Relaxed structures: Pd5AuIn2

One point defect at a time was put into Pd5AuIn2: In-on-Pd antisite (next to 4 In and 8 Pd); Pd vacancy (next to 2 Au, 4 In and 6 Pd). The perfect cell has 32 atoms. Its lattice was held, and the atoms relaxed.

A neutral In-on-Pd antisite (next to 4 In and 8 Pd) in Pd5AuIn2 (I4/mmm), 32-atom cell, relaxed in r2SCAN (VASP):
{"group": "I4/mmm", "cell": {"a": 8.201, "c": 15.598}, "sites": [["Au", "4c", 0, 0.5, 0], ["Au", "4e", 0, 0, 0.2476], ["In", "2a", 0, 0, 0], ["In", "8f", 0.25, 0.25, 0.25], ["In", "8h", 0.2365, 0.2365, 0.5], ["Pd", "2b", 0, 0, 0.5], ["Pd", "4d", 0, 0.5, 0.25], ["Pd", "16n", 0, 0.2494, 0.1216], ["Pd", "16n", 0, 0.2506, 0.3722]]}

A neutral In-on-Pd antisite (next to 4 In and 8 Pd) in Pd5AuIn2 (I4/mmm), 32-atom cell, relaxed in PBEsol (VASP):
{"group": "I4/mmm", "cell": {"a": 8.124, "c": 15.485}, "sites": [["Au", "4c", 0, 0.5, 0], ["Au", "4e", 0, 0, 0.2476], ["In", "2a", 0, 0, 0], ["In", "8f", 0.25, 0.25, 0.25], ["In", "8h", 0.2371, 0.2371, 0.5], ["Pd", "2b", 0, 0, 0.5], ["Pd", "4d", 0, 0.5, 0.25], ["Pd", "16n", 0, 0.2499, 0.122], ["Pd", "16n", 0, 0.2504, 0.3724]]}

A neutral Pd vacancy (next to 2 Au, 4 In and 6 Pd) in Pd5AuIn2 (I4/mmm), 32-atom cell, relaxed in r2SCAN (VASP):
{"group": "C2/m", "cell": {"a": 17.623, "b": 8.201, "c": 8.201, "beta": 117.73}, "sites": [["Au", "4i", 0.1224, 0.5, 0.3779], ["Au", "4i", 0.1252, 0, 0.8753], ["In", "8j", 0.1231, 0.2538, 0.6235], ["In", "8j", 0.125, 0.2508, 0.1256], ["Pd", "2a", 0, 0, 0], ["Pd", "2b", 0, 0.5, 0], ["Pd", "2c", 0, 0, 0.5], ["Pd", "4e", 0.25, 0.25, 0], ["Pd", "4f", 0.25, 0.25, 0.5], ["Pd", "4i", 0.1233, 0.5, 0.8694], ["Pd", "4i", 0.1253, 0, 0.3755], ["Pd", "4i", 0.2495, 0.5, 0.7492], ["Pd", "4i", 0.2499, 0, 0.7501], ["Pd", "8j", 0.0001, 0.2501, 0.748]]}

A neutral Pd vacancy (next to 2 Au, 4 In and 6 Pd) in Pd5AuIn2 (I4/mmm), 32-atom cell, relaxed in PBEsol (VASP):
{"group": "C2/m", "cell": {"a": 17.487, "b": 8.124, "c": 8.124, "beta": 117.68}, "sites": [["Au", "4i", 0.1227, 0.5, 0.377], ["Au", "4i", 0.1252, 0, 0.875], ["In", "8j", 0.1225, 0.2548, 0.623], ["In", "8j", 0.1252, 0.2507, 0.1257], ["Pd", "2a", 0, 0, 0], ["Pd", "2b", 0, 0.5, 0], ["Pd", "2c", 0, 0, 0.5], ["Pd", "4e", 0.25, 0.25, 0], ["Pd", "4f", 0.25, 0.25, 0.5], ["Pd", "4i", 0.1236, 0.5, 0.8711], ["Pd", "4i", 0.1253, 0, 0.3757], ["Pd", "4i", 0.2492, 0, 0.7492], ["Pd", "4i", 0.2494, 0.5, 0.7493], ["Pd", "8j", 0, 0.2497, 0.7492]]}
